Relaxed structures: Hf3ZrTiN5

In Hf3ZrTiN5, one N atom in 20 (site 2 of 5) was replaced by B, C or As. All runs used one cell of 40 atoms, in which the atoms and the lattice relaxed.

B substituting for N (site 2 of 5) in Hf3ZrTiN5 (R3m), 1 in 20, relaxed in r2SCAN:
{"group": "R3m", "cell": {"a": 6.376, "c": 38.887}, "sites": [["B", "3a", 0, 0, 0.6018], ["Hf", "3a", 0, 0, 0.097], ["Hf", "3a", 0, 0, 0.3032], ["Hf", "3a", 0, 0, 0.9005], ["Hf", "9b", 0.0012, 0.5006, 0.3031], ["Hf", "9b", 0.1667, 0.3335, 0.4304], ["Hf", "9b", 0.1674, 0.3348, 0.2341], ["N", "3a", 0, 0, 0.0031], ["N", "3a", 0, 0, 0.2004], ["N", "3a", 0, 0, 0.398], ["N", "3a", 0, 0, 0.7965], ["N", "9b", 0, 0.5, 0.3978], ["N", "9b", 0.0003, 0.5001, 0.6019], ["N", "9b", 0.0007, 0.5003, 0.7966], ["N", "9b", 0.0029, 0.5015, 0.0025], ["N", "9b", 0.168, 0.3359, 0.5346], ["Ti", "3a", 0, 0, 0.6998], ["Ti", "9b", 0.168, 0.336, 0.0334], ["Zr", "3a", 0, 0, 0.4994], ["Zr", "9b", 0.0017, 0.5009, 0.499]]}

B substituting for N (site 2 of 5) in Hf3ZrTiN5 (R3m), 1 in 20, relaxed in PBEsol:
{"group": "R3m", "cell": {"a": 6.335, "c": 38.639}, "sites": [["B", "3a", 0, 0, 0.3982], ["Hf", "3a", 0, 0, 0.0994], ["Hf", "3a", 0, 0, 0.6969], ["Hf", "3a", 0, 0, 0.903], ["Hf", "9b", 0.0002, 0.5001, 0.9029], ["Hf", "9b", 0.0004, 0.5002, 0.6968], ["Hf", "9b", 0.1668, 0.3336, 0.4327], ["N", "3a", 0, 0, 0.2032], ["N", "3a", 0, 0, 0.6023], ["N", "3a", 0, 0, 0.7999], ["N", "3a", 0, 0, 0.9965], ["N", "9b", 0.0021, 0.501, 0.799], ["N", "9b", 0.1667, 0.3334, 0.9358], ["N", "9b", 0.1668, 0.3336, 0.5365], ["N", "9b", 0.1668, 0.3337, 0.7314], ["N", "9b", 0.1678, 0.3356, 0.3306], ["Ti", "3a", 0, 0, 0.3001], ["Ti", "9b", 0.0023, 0.5011, 0.2998], ["Zr", "3a", 0, 0, 0.5007], ["Zr", "9b", 0.1673, 0.3346, 0.8344]]}

C substituting for N (site 2 of 5) in Hf3ZrTiN5 (R3m), 1 in 20, relaxed in r2SCAN:
{"group": "R3m", "cell": {"a": 6.363, "c": 38.828}, "sites": [["C", "3a", 0, 0, 0.3981], ["Hf", "3a", 0, 0, 0.0994], ["Hf", "3a", 0, 0, 0.6967], ["Hf", "3a", 0, 0, 0.903], ["Hf", "9b", 0.0001, 0.5001, 0.9029], ["Hf", "9b", 0.0028, 0.5014, 0.0991], ["Hf", "9b", 0.168, 0.3361, 0.0304], ["N", "3a", 0, 0, 0.2035], ["N", "3a", 0, 0, 0.6022], ["N", "3a", 0, 0, 0.7986], ["N", "3a", 0, 0, 0.9976], ["N", "9b", 0.0001, 0.5, 0.6023], ["N", "9b", 0.0013, 0.5006, 0.7983], ["N", "9b", 0.1667, 0.3334, 0.7314], ["N", "9b", 0.1669, 0.3337, 0.5368], ["N", "9b", 0.1674, 0.3348, 0.3311], ["Ti", "3a", 0, 0, 0.3005], ["Ti", "9b", 0.0011, 0.5006, 0.3002], ["Zr", "3a", 0, 0, 0.5005], ["Zr", "9b", 0.1672, 0.3343, 0.8341]]}

C substituting for N (site 2 of 5) in Hf3ZrTiN5 (R3m), 1 in 20, relaxed in PBEsol:
{"group": "R3m", "cell": {"a": 6.323, "c": 38.572}, "sites": [["C", "3a", 0, 0, 0.3981], ["Hf", "3a", 0, 0, 0.0994], ["Hf", "3a", 0, 0, 0.6969], ["Hf", "3a", 0, 0, 0.903], ["Hf", "9b", 0.0001, 0.5001, 0.9029], ["Hf", "9b", 0.002, 0.501, 0.0991], ["Hf", "9b", 0.1676, 0.3353, 0.0304], ["N", "3a", 0, 0, 0.2032], ["N", "3a", 0, 0, 0.6025], ["N", "3a", 0, 0, 0.799], ["N", "3a", 0, 0, 0.9972], ["N", "9b", 0.0001, 0.5, 0.6026], ["N", "9b", 0.001, 0.5005, 0.7987], ["N", "9b", 0.1667, 0.3334, 0.7314], ["N", "9b", 0.1667, 0.3334, 0.5364], ["N", "9b", 0.1672, 0.3344, 0.3308], ["Ti", "3a", 0, 0, 0.3003], ["Ti", "9b", 0.0008, 0.5004, 0.3001], ["Zr", "3a", 0, 0, 0.5006], ["Zr", "9b", 0.167, 0.3339, 0.8341]]}

As substituting for N (site 2 of 5) in Hf3ZrTiN5 (R3m), 1 in 20, relaxed in r2SCAN:
{"group": "R3m", "cell": {"a": 6.427, "c": 39.236}, "sites": [["As", "3a", 0, 0, 0.6016], ["Hf", "3a", 0, 0, 0.0971], ["Hf", "3a", 0, 0, 0.3021], ["Hf", "3a", 0, 0, 0.9014], ["Hf", "9b", 0, 0.5, 0.097], ["Hf", "9b", 0.0237, 0.5118, 0.897], ["Hf", "9b", 0.1765, 0.353, 0.6402], ["N", "3a", 0, 0, 0.0063], ["N", "3a", 0, 0, 0.1969], ["N", "3a", 0, 0, 0.3987], ["N", "3a", 0, 0, 0.7963], ["N", "9b", 0.0016, 0.5008, 0.3986], ["N", "9b", 0.002, 0.501, 0.6021], ["N", "9b", 0.004, 0.502, 0.0032], ["N", "9b", 0.1676, 0.3352, 0.1293], ["N", "9b", 0.1686, 0.3372, 0.5338], ["Ti", "3a", 0, 0, 0.7009], ["Ti", "9b", 0.0005, 0.5003, 0.7005], ["Zr", "3a", 0, 0, 0.4988], ["Zr", "9b", 0.1678, 0.3356, 0.8317]]}

As substituting for N (site 2 of 5) in Hf3ZrTiN5 (R3m), 1 in 20, relaxed in PBEsol:
{"group": "R3m", "cell": {"a": 6.384, "c": 38.985}, "sites": [["As", "3a", 0, 0, 0.3983], ["Hf", "3a", 0, 0, 0.0987], ["Hf", "3a", 0, 0, 0.6978], ["Hf", "3a", 0, 0, 0.903], ["Hf", "9b", 0.02, 0.51, 0.6932], ["Hf", "9b", 0.1667, 0.3334, 0.2363], ["Hf", "9b", 0.178, 0.356, 0.4363], ["N", "3a", 0, 0, 0.2036], ["N", "3a", 0, 0, 0.6017], ["N", "3a", 0, 0, 0.8033], ["N", "3a", 0, 0, 0.9933], ["N", "9b", 0.0014, 0.5007, 0.2037], ["N", "9b", 0.0032, 0.5016, 0.7998], ["N", "9b", 0.1673, 0.3347, 0.7313], ["N", "9b", 0.1675, 0.335, 0.9351], ["N", "9b", 0.1685, 0.337, 0.3299], ["Ti", "3a", 0, 0, 0.2991], ["Ti", "9b", 0.001, 0.5005, 0.2993], ["Zr", "3a", 0, 0, 0.5013], ["Zr", "9b", 0.0007, 0.5004, 0.5019]]}
